Relaxed structures: Ni2GeO4

In Ni2GeO4, one Ni atom in 8 was replaced by Al or Cr. All runs used one cell of 28 atoms, in which the atoms and the lattice relaxed.

Al substituting for Ni in Ni2GeO4 (Fd-3m), 1 in 8, spin-polarized, relaxed in r2SCAN:
{"group": "P2/m", "cell": {"a": 5.861, "b": 5.765, "c": 8.203, "beta": 91.19}, "sites": [["Al", "1g", 0.5, 0, 0.5], ["Ge", "2m", 0.249, 0, 0.1296], ["Ge", "2n", 0.262, 0.5, 0.3747], ["Ni", "1b", 0, 0.5, 0], ["Ni", "1c", 0, 0, 0.5], ["Ni", "1e", 0.5, 0.5, 0], ["Ni", "4o", 0.2456, 0.2494, 0.7516], ["O", "2m", 0.0014, 0, 0.2513], ["O", "2m", 0.4974, 0, 0.2654], ["O", "2n", 0.0051, 0.5, 0.2562], ["O", "2n", 0.4937, 0.5, 0.7501], ["O", "4o", 0.2511, 0.2493, 0.0024], ["O", "4o", 0.2674, 0.2388, 0.4989]]}

Al substituting for Ni in Ni2GeO4 (Fd-3m), 1 in 8, spin-polarized, relaxed in PBEsol:
{"group": "P2/m", "cell": {"a": 5.854, "b": 5.747, "c": 8.181, "beta": 91.25}, "sites": [["Al", "1g", 0.5, 0, 0.5], ["Ge", "2m", 0.248, 0, 0.129], ["Ge", "2n", 0.2612, 0.5, 0.3729], ["Ni", "1b", 0, 0.5, 0], ["Ni", "1c", 0, 0, 0.5], ["Ni", "1e", 0.5, 0.5, 0], ["Ni", "4o", 0.2459, 0.2491, 0.7515], ["O", "2m", 0.0017, 0, 0.7472], ["O", "2m", 0.4996, 0, 0.2651], ["O", "2n", 0.0017, 0.5, 0.2532], ["O", "2n", 0.4911, 0.5, 0.7516], ["O", "4o", 0.2508, 0.2526, 0.0005], ["O", "4o", 0.2657, 0.2382, 0.4995]]}

Cr substituting for Ni in Ni2GeO4 (Fd-3m), 1 in 8, spin-polarized, relaxed in r2SCAN:
{"group": "P2/m", "cell": {"a": 5.841, "b": 5.834, "c": 8.229, "beta": 90.37}, "sites": [["Cr", "1g", 0.5, 0, 0.5], ["Ge", "2m", 0.2465, 0, 0.1259], ["Ge", "2n", 0.2544, 0.5, 0.3719], ["Ni", "1b", 0, 0.5, 0], ["Ni", "1c", 0, 0, 0.5], ["Ni", "1e", 0.5, 0.5, 0], ["Ni", "4o", 0.2479, 0.2501, 0.7511], ["O", "2m", 0.0013, 0, 0.7488], ["O", "2m", 0.4966, 0, 0.2563], ["O", "2n", 0.001, 0.5, 0.2504], ["O", "2n", 0.496, 0.5, 0.7512], ["O", "4o", 0.2504, 0.2491, 0.0011], ["O", "4o", 0.2562, 0.2484, 0.4984]]}

Cr substituting for Ni in Ni2GeO4 (Fd-3m), 1 in 8, spin-polarized, relaxed in PBEsol:
{"group": "P2/m", "cell": {"a": 5.827, "b": 5.802, "c": 8.208, "beta": 90.34}, "sites": [["Cr", "1g", 0.5, 0, 0.5], ["Ge", "2m", 0.2449, 0, 0.1256], ["Ge", "2n", 0.257, 0.5, 0.3703], ["Ni", "1b", 0, 0.5, 0], ["Ni", "1c", 0, 0, 0.5], ["Ni", "1e", 0.5, 0.5, 0], ["Ni", "4o", 0.2483, 0.2489, 0.7508], ["O", "2m", 0.0051, 0, 0.7467], ["O", "2m", 0.4974, 0, 0.2574], ["O", "2n", 0.0014, 0.5, 0.7493], ["O", "2n", 0.491, 0.5, 0.7532], ["O", "4o", 0.2496, 0.2526, 0.9994], ["O", "4o", 0.2587, 0.2445, 0.4987]]}
